Relaxed structures: NiZnGa4

Biaxial strain was applied to NiZnGa4 in the (001) plane. Positive strain is tensile. Indices refer to the conventional cell of the ordered crystal (C2/m). On the cubic axes of the simpler crystal in which Ni and Zn aren't told apart, (001) is of the type {111}. The atoms and the rest of the lattice relaxed, so that the only stress is the imposed one.

NiZnGa4 (C2/m), relaxed in PBEsol (GPAW):
{"group": "C2/m", "cell": {"a": 7.087, "b": 4.071, "c": 7.171, "beta": 109.68}, "sites": [["Ga", "4i", 0.1179, 0, 0.8521], ["Ga", "4i", 0.1314, 0.5, 0.395], ["Ni", "2c", 0, 0, 0.5], ["Zn", "2b", 0, 0.5, 0]]}

NiZnGa4 (C2/m), -0.75% biaxial strain in the (001) plane, relaxed in PBEsol (GPAW):
{"group": "C2/m", "cell": {"a": 7.035, "b": 4.041, "c": 7.215, "beta": 109.49}, "sites": [["Ga", "4i", 0.1171, 0, 0.8501], ["Ga", "4i", 0.1305, 0.5, 0.3927], ["Ni", "2c", 0, 0, 0.5], ["Zn", "2b", 0, 0.5, 0]]}

NiZnGa4 (C2/m), -1.5% biaxial strain in the (001) plane, relaxed in PBEsol (GPAW):
{"group": "C2/m", "cell": {"a": 6.982, "b": 4.01, "c": 7.256, "beta": 109.23}, "sites": [["Ga", "4i", 0.1164, 0, 0.8482], ["Ga", "4i", 0.1297, 0.5, 0.3905], ["Ni", "2c", 0, 0, 0.5], ["Zn", "2b", 0, 0.5, 0]]}

NiZnGa4 (C2/m), -2.25% biaxial strain in the (001) plane, relaxed in PBEsol (GPAW):
{"group": "C2/m", "cell": {"a": 6.928, "b": 3.98, "c": 7.3, "beta": 108.85}, "sites": [["Ga", "4i", 0.1155, 0, 0.846], ["Ga", "4i", 0.129, 0.5, 0.3881], ["Ni", "2c", 0, 0, 0.5], ["Zn", "2b", 0, 0.5, 0]]}

NiZnGa4 (C2/m), -2.25% biaxial strain in the (001) plane, other dimensions held, relaxed in PBEsol (GPAW):
{"group": "C2/m", "cell": {"a": 6.928, "b": 3.98, "c": 7.152, "beta": 109.28}, "sites": [["Ga", "4i", 0.1172, 0, 0.8508], ["Ga", "4i", 0.1296, 0.5, 0.3898], ["Ni", "2c", 0, 0, 0.5], ["Zn", "2b", 0, 0.5, 0]]}
